TaVCN (P-6)

This crystal was derived from TaNbCN (P-6; itself made from TaN by substitution) by replacing Nb by V.

The geometry is from r2SCAN (VASP, 520 eV cutoff) under symmetry constraints. Values from the machine-learned potential PET-OMat-S follow a separate relaxation.

Computing times, on virtual CPUs of a shared Intel Xeon server
Method | k-points | One run
r2SCAN (VASP) | 7×7×5 | not given
r2SCAN (GPAW) | 7×7×5 | 18 min on 8 CPUs
SCAN (VASP) | 7×7×5 | not given
PET-OMat-S | n/a | under 1 s on 1 CPU
One run is the wall time to compute the 12-atom cell from scratch, at fixed geometry with those k-points, plus any analysis of its bands, orbitals and charges, which differs between methods.

The formation energy's elemental references include diamond-cubic C. The density of states is a broadened average over interpolated bands, and can be 20% or more from the value at the Fermi level itself.

The crystal is hexagonal (P-6). Its primitive cell in extended XYZ format, in Å:
12
Lattice="5.0997 0 0 -2.5498 4.4165 0 0 0 5.7002" pbc="T T T"
C -0.468 4.357 0
C 1.457 2.643 0
C -0.99 1.833 0
N -0.635 4.377 2.85
N 1.558 2.778 2.85
N -0.923 1.678 2.85
V 0 2.944 1.413
V 0 0 2.85
V 0 2.944 4.287
Ta 0 0 0
Ta 2.55 1.472 1.426
Ta 2.55 1.472 4.275

Formation energy (eV/atom): r2SCAN gives −0.699, PET-OMat-S gives −0.583
Volume per atom (Å³): r2SCAN gives 10.70, PET-OMat-S gives 10.76
Bulk modulus (GPa): PET-OMat-S gives 278
Density of states within 0.4 eV of E_F (states/eV per atom): r2SCAN gives 0.38

It has no band gap in r2SCAN, and the states at the Fermi level are mainly V d and Ta d.

At 0 K, PET-OMat-S finds no imaginary vibration in a supercell of 48 atoms.